Mn4CoNi3Ge4 (Pm)

The starting structure is Materials Project mp-1222036.

Method
VASP relaxed the atoms and the lattice in PBE, with PBE PAW potentials (Mn_pv, Co, Ni_pv, Ge_d), a 520 eV cutoff, Gaussian smearing of 0.1 eV and 5×7×4 k-points along the computed cell's own vectors. The spins are collinear and spin–orbit coupling is left out, so no moment has an orbital part. An atom's moment is the part within a sphere round it, so the atoms' moments needn't add up to the cell's. In a test, such moments on V to Ni lay typically 0.2 to 0.4 μB from measured ordered moments. In a test, a search of spin orders like the one below ended with antiparallel spins for three in four known antiferromagnets, and with parallel ones for seven in eight ferromagnets.

Computing times, on virtual CPUs of a shared server
Method | k-points | Work | Runs | Total CPU time
PBE (VASP) | 5×7×4 | 1 cell of 12 atoms, relaxed | 6 | 8.3 h
A total includes any relaxation, mostly from another method's geometry, and further runs for band edges, spin states, other properties or references, whose cells and meshes can differ.

The PBE formation energy is against the pure elements, each relaxed by the same method, and has no fitted corrections. In a test on known compounds, such values lay typically 0.05 eV per atom from measured enthalpies, and over 0.18 in one case of ten. It doesn't show whether the crystal is stable against other compounds.

Results
Net spin moment of the 12-atom cell: PBE gives 12.22 μB
Formation energy: PBE gives −0.225 eV/atom
Volume: PBE gives 12.96 Å³ per atom

In PBE the state given has parallel spins, and no gap or one of under 0.1 eV. Its spins started with sizes of 4 μB on Mn, 2.5 μB on Co and 1.5 μB on Ni. The crystal was first relaxed from a start with parallel spins, and two other patterns of signs were then tried at that geometry. The first state is the one given. The nearest other had antiparallel spins that cancel, and lay 71 meV per atom of Co or Mn above it. An order that wasn't tried may lie lower. The relaxation kept the symmetry of the atoms and their starting spins. Any distortions of under 0.02 Å were then averaged out.

Structure
The crystal is monoclinic, Pm (No. 6), with a = 5.940 Å, b = 3.686 Å, c = 7.105 Å, β = 90.3°. These and the sites are of the conventional cell, and the computed one has 12 atoms.

Element | Site | Position | Spin moment in PBE (μB)
Mn | 1a | 0.5353, 0, 0.3181 | 3.00
Mn | 1a | 0.0355, 0, 0.1790 | 3.01
Mn | 1b | 0.4660, 1/2, 0.6818 | 2.97
Mn | 1b | 0.9639, 1/2, 0.8204 | 3.02
Co | 1a | 0.6468, 0, 0.9415 | 0.45
Ni | 1a | 0.1431, 0, 0.5587 | 0.09
Ni | 1b | 0.3530, 1/2, 0.0601 | 0.13
Ni | 1b | 0.8543, 1/2, 0.4407 | 0.12
Ge | 1a | 0.2560, 0, 0.8736 | −0.13
Ge | 1a | 0.7504, 0, 0.6277 | −0.13
Ge | 1b | 0.7470, 1/2, 0.1235 | −0.12
Ge | 1b | 0.2486, 1/2, 0.3749 | −0.13